Trigonal Co3In2 from first principles

Co3In2 was modelled from Au3In2 (P-3m1) by replacing Au by Co.

Structure relaxed by PBE in the program VASP. Relaxed separately: the machine-learned potential SevenNet-0.

Computing times, on virtual CPUs of a shared server
Method | k-points | One run
PBE (VASP) | 10×10×7 | 4.2 min on 2 CPUs
SevenNet-0 | n/a | under 1 s on 1 CPU
One run is the wall time to compute the 5-atom cell from scratch, at fixed geometry with those k-points, plus any analysis of its bands, orbitals and charges, which differs between methods.

The density of states is a broadened average over interpolated bands, and can be 20% or more from the value at the Fermi level itself. In a related crystal, the density of states at E_F still moved on a denser k-mesh. Bulk Co3In2 was computed with parallel spins. At its relaxed geometry under PBE, the lower of two antiparallel starts ends about 20 meV per magnetic atom lower, so the moment, gap and stability given are not the ground state's.

Formation energy (eV/atom): PBE gives 0.206, SevenNet-0 gives 0.195
Spin moment per atom (μB): PBE gives 0.77
Volume per atom (Å³): PBE gives 16.09, SevenNet-0 gives 15.96
Bulk modulus (GPa): SevenNet-0 gives 114
Density of states at E_F (states/eV per atom): PBE gives 1.28

It has no band gap in PBE, and the states at the Fermi level are mainly Co d.

At 0 K, SevenNet-0 finds no imaginary vibration in a supercell of 40 atoms. In PBE it is unstable against its elements.

data_Co3In2
_symmetry_space_group_name_H-M 'P-3m1'
_symmetry_Int_Tables_number 164
_cell_length_a 4.101
_cell_length_b 4.101
_cell_length_c 5.523
_cell_angle_alpha 90
_cell_angle_beta 90
_cell_angle_gamma 120
loop_
_atom_site_label
_atom_site_fract_x
_atom_site_fract_y
_atom_site_fract_z
In1 0.6667 0.3333 0.3448
Co1 0.3333 0.6667 0.1243
Co2 0 0 0